Relaxed structures: HfNbCN

Films of HfNbCN with (11-20) faces were cut to different thicknesses. Each has the bulk's composition, and bare surfaces. The in-plane lattice was held at the bulk's, and all atoms relaxed.

The (11-20) surface of HfNbCN (R3m), 4.7 Å film, relaxed in LDA (VASP):
12
Lattice="5.4732 0 0 -1.8104 5.1428 0 0 0 16.1478" pbc="T T F"
C 0.812 1.317 6.472
N 2.771 3.852 6.598
Hf 1.024 5.104 6.578
Nb 4.527 2.568 6.711
Nb 0.053 0.057 8.074
N 3.642 1.243 8.074
Hf 1.829 2.554 8.074
C 0.017 3.892 8.074
Nb 4.527 2.568 9.437
N 2.771 3.852 9.549
Hf 1.024 5.104 9.57
C 0.812 1.317 9.676

The (11-20) surface of HfNbCN (R3m), 6.3 Å film, relaxed in LDA (VASP):
16
Lattice="5.4732 0 0 -1.8104 5.1428 0 0 0 17.7217" pbc="T T F"
C 0.808 1.311 6.498
N 2.784 3.851 6.603
Hf 1 5.126 6.595
Nb 4.543 2.565 6.739
Nb 0.046 0.021 8.013
N 3.64 1.239 8.023
Hf 1.814 2.569 8.019
C 0.015 3.889 8.016
C 0.92 1.318 9.706
Nb -0.859 2.592 9.709
N 2.735 3.811 9.699
Hf 0.909 5.14 9.702
Nb 3.638 5.137 10.983
N 3.69 1.28 11.119
Hf 1.905 2.554 11.127
C -0.097 3.882 11.223

The (11-20) surface of HfNbCN (R3m), 7.9 Å film, relaxed in LDA (VASP):
20
Lattice="5.4732 0 0 -1.8104 5.1428 0 0 0 19.2957" pbc="T T F"
C 0.857 1.299 6.502
N 2.775 3.84 6.585
Hf 1.002 5.127 6.592
Nb 4.513 2.602 6.745
Nb 0.044 0.058 7.928
N 3.648 1.257 8.049
Hf 1.83 2.574 8.022
C 0.004 3.874 8.037
C 0.875 1.268 9.648
Nb -0.875 2.519 9.648
N 2.738 3.826 9.648
Hf 0.904 5.128 9.648
N 3.648 1.257 11.247
Hf 1.83 2.574 11.274
C 0.004 3.874 11.259
Nb 0.044 0.058 11.368
Nb 4.513 2.602 12.55
N 2.775 3.84 12.711
Hf 1.002 5.127 12.703
C 0.857 1.299 12.794

The (11-20) surface of HfNbCN (R3m), 9.4 Å film, relaxed in LDA (VASP):
24
Lattice="5.4732 0 0 -1.8104 5.1428 0 0 0 20.8696" pbc="T T F"
C 0.854 1.305 6.492
N 2.787 3.842 6.592
Hf 0.995 5.127 6.6
Nb 4.523 2.592 6.732
Nb 0.044 0.062 7.95
N 3.636 1.243 8.042
Hf 1.83 2.573 8.015
C 0.013 3.887 8.038
Nb -0.878 2.551 9.576
C 0.877 1.268 9.652
N 2.753 3.848 9.672
Hf 0.902 5.132 9.656
N 3.658 1.276 11.198
Hf 1.807 2.56 11.213
C -0.028 3.839 11.217
Nb -1.783 5.123 11.294
C 0.918 1.315 12.831
N 2.731 3.814 12.827
Hf 2.736 0.001 12.854
Nb -0.861 2.633 12.919
Nb 5.428 0.021 14.137
N 3.692 1.271 14.278
Hf 1.901 2.555 14.27
C -0.052 3.876 14.377
